Relaxed structures: Ni2AuSn

A uniaxial stress strained Ni2AuSn along [100]. Positive strain is tensile. Indices refer to the conventional cell of the ordered crystal (Cmcm). The atoms and the rest of the lattice relaxed, so that the only stress is the imposed one.

Ni2AuSn (Cmcm), -2.4% uniaxial strain along [100], relaxed in PBEsol (VASP):
{"group": "Cmcm", "cell": {"a": 5.921, "b": 8.896, "c": 4.322}, "sites": [["Au", "4c", 0, 0.1292, 0.75], ["Ni", "8g", 0.2275, 0.3991, 0.75], ["Sn", "4c", 0, 0.3434, 0.25]]}

Ni2AuSn (Cmcm), -1.2% uniaxial strain along [100], relaxed in PBEsol (VASP):
{"group": "Cmcm", "cell": {"a": 5.993, "b": 8.835, "c": 4.301}, "sites": [["Au", "4c", 0, 0.1267, 0.75], ["Ni", "8g", 0.2259, 0.3976, 0.75], ["Sn", "4c", 0, 0.3434, 0.25]]}

Ni2AuSn (Cmcm), +1.2% uniaxial strain along [100], relaxed in PBEsol (VASP):
{"group": "Cmcm", "cell": {"a": 6.139, "b": 8.729, "c": 4.26}, "sites": [["Au", "4c", 0, 0.1237, 0.75], ["Ni", "8g", 0.224, 0.3961, 0.75], ["Sn", "4c", 0, 0.3431, 0.25]]}

Ni2AuSn (Cmcm), +2.4% uniaxial strain along [100], relaxed in PBEsol (VASP):
{"group": "Cmcm", "cell": {"a": 6.212, "b": 8.676, "c": 4.241}, "sites": [["Au", "4c", 0, 0.1225, 0.75], ["Ni", "8g", 0.2235, 0.3954, 0.75], ["Sn", "4c", 0, 0.3433, 0.25]]}

Ni2AuSn (Cmcm), +2.4% uniaxial strain along [100], other dimensions held, relaxed in PBEsol (VASP):
{"group": "Cmcm", "cell": {"a": 6.212, "b": 8.781, "c": 4.28}, "sites": [["Au", "4c", 0, 0.1228, 0.75], ["Ni", "8g", 0.2231, 0.3963, 0.75], ["Sn", "4c", 0, 0.3427, 0.25]]}
